Relaxed structures: Cd3S2Se

One point defect at a time was put into Cd3S2Se: Se vacancy; F interstitial. The perfect cell has 36 atoms. Its lattice was held, and the atoms relaxed.

A neutral Se vacancy in Cd3S2Se (P63mc), 36-atom cell, relaxed in r2SCAN (VASP):
{"group": "P31m", "cell": {"a": 7.322, "c": 20.661}, "sites": [["Cd", "1a", 0, 0, 0.1637], ["Cd", "1a", 0, 0, 0.4982], ["Cd", "1a", 0, 0, 0.8129], ["Cd", "2b", "1/3", "2/3", 0.1577], ["Cd", "2b", "1/3", "2/3", 0.5112], ["Cd", "2b", "1/3", "2/3", 0.833], ["Cd", "3c", 0, 0.2733, 0.6731], ["Cd", "3c", 0, 0.3274, 0.9934], ["Cd", "3c", 0, 0.3395, 0.3402], ["S", "1a", 0, 0, 0.0382], ["S", "1a", 0, 0, 0.3752], ["S", "2b", "1/3", "2/3", 0.0326], ["S", "2b", "1/3", "2/3", 0.3841], ["S", "3c", 0, 0.3224, 0.868], ["S", "3c", 0, 0.323, 0.5476], ["Se", "2b", "1/3", "2/3", 0.7042], ["Se", "3c", 0, 0.3373, 0.2093]]}

A neutral Se vacancy in Cd3S2Se (P63mc), 36-atom cell, relaxed in PBEsol (Quantum ESPRESSO):
{"group": "P31m", "cell": {"a": 7.253, "c": 20.491}, "sites": [["Cd", "1a", 0, 0, 0.1635], ["Cd", "1a", 0, 0, 0.4983], ["Cd", "1a", 0, 0, 0.8111], ["Cd", "2b", "1/3", "2/3", 0.1572], ["Cd", "2b", "1/3", "2/3", 0.5118], ["Cd", "2b", "1/3", "2/3", 0.8328], ["Cd", "3c", 0, 0.2708, 0.6738], ["Cd", "3c", 0, 0.327, 0.9929], ["Cd", "3c", 0, 0.3398, 0.3404], ["S", "1a", 0, 0, 0.0382], ["S", "1a", 0, 0, 0.3753], ["S", "2b", "1/3", "2/3", 0.0322], ["S", "2b", "1/3", "2/3", 0.3847], ["S", "3c", 0, 0.3216, 0.8675], ["S", "3c", 0, 0.3225, 0.5483], ["Se", "2b", "1/3", "2/3", 0.7039], ["Se", "3c", 0, 0.3377, 0.2094]]}

A neutral F interstitial in Cd3S2Se (P63mc), 36-atom cell, relaxed in r2SCAN (VASP):
{"group": "P31m", "cell": {"a": 7.322, "c": 20.661}, "sites": [["Cd", "3c", 0, 0.3223, 0.8365], ["Cd", "3c", 0, 0.3334, 0.4972], ["Cd", "3c", 0, 0.3393, 0.157], ["Cd", "3c", 0, 0.6662, 0.6583], ["Cd", "3c", 0, 0.6676, 0.3356], ["Cd", "3c", 0, 0.6996, 0.9944], ["F", "1a", 0, 0, 0.9576], ["S", "3c", 0, 0.3341, 0.3736], ["S", "3c", 0, 0.3609, 0.0368], ["S", "3c", 0, 0.6558, 0.8695], ["S", "3c", 0, 0.6666, 0.5349], ["Se", "3c", 0, 0.3324, 0.7051], ["Se", "3c", 0, 0.6717, 0.2071]]}

A neutral F interstitial in Cd3S2Se (P63mc), 36-atom cell, relaxed in PBEsol (Quantum ESPRESSO):
{"group": "P31m", "cell": {"a": 7.253, "c": 20.491}, "sites": [["Cd", "3c", 0, 0.3222, 0.8367], ["Cd", "3c", 0, 0.3334, 0.4972], ["Cd", "3c", 0, 0.3391, 0.1568], ["Cd", "3c", 0, 0.6662, 0.6582], ["Cd", "3c", 0, 0.6675, 0.3356], ["Cd", "3c", 0, 0.6983, 0.9946], ["F", "1a", 0, 0, 0.9557], ["S", "3c", 0, 0.334, 0.3737], ["S", "3c", 0, 0.3594, 0.0366], ["S", "3c", 0, 0.6557, 0.8699], ["S", "3c", 0, 0.6666, 0.5349], ["Se", "3c", 0, 0.3324, 0.7055], ["Se", "3c", 0, 0.6715, 0.2072]]}
